ZrWCB (R3m)

ZrWCB was derived from ZrWCN (R3m; itself made from NbC by substitution) by replacing N by B.

Method
The geometry is from PBE (Quantum ESPRESSO, 80 Ry cutoff) under symmetry constraints. Values from the machine-learned potential PET-MAD-S 1.6 and AM05 (VASP) follow a separate relaxation.

Computing times, on virtual CPUs of a shared server
Method | k-points | One run
PBE (Quantum ESPRESSO) | 15×15×15 | 92 s on 8 CPUs
AM05 (VASP) | 15×15×15 | not given
r2SCAN (VASP) | 15×15×15 | not given
PET-MAD-S 1.6 | n/a | under 1 s on 1 CPU
One run is the wall time to compute the 4-atom cell from scratch, at fixed geometry with those k-points, plus any analysis of its bands, orbitals and charges, which differs between methods.

The density of states is a broadened average over interpolated bands, and can be 20% or more from the value at the Fermi level itself. The formation energy's elemental references include diamond-cubic C. The Fermi velocity is from interpolated bands, which at times puts it 10 to 20% too low.

Properties
Property | PBE | PET-MAD-S 1.6 | AM05
Formation energy (eV/atom) | −0.448 | n/a | −0.436
Volume per atom (Å³) | 12.05 | 11.98 | 11.69
Bulk modulus (GPa) | n/a | 238 | n/a
Density of states at E_F (states/eV per atom) | 0.40 | n/a | 0.39
Mean Fermi velocity (10⁵ m/s) | 4.5 | n/a | 4.5

It has no band gap in PBE.

Stability
At 0 K, PET-MAD-S 1.6 finds no imaginary vibration in a supercell of 16 atoms.

Structure
data_ZrWCB
_symmetry_space_group_name_H-M 'R3m'
_symmetry_Int_Tables_number 160
_cell_length_a 3.225
_cell_length_b 3.225
_cell_length_c 16.047
_cell_angle_alpha 90
_cell_angle_beta 90
_cell_angle_gamma 120
loop_
_atom_site_label
_atom_site_fract_x
_atom_site_fract_y
_atom_site_fract_z
C1 0 0 0.7564
B1 0 0 0.2431
Zr1 0 0 0.0022
W1 0 0 0.4982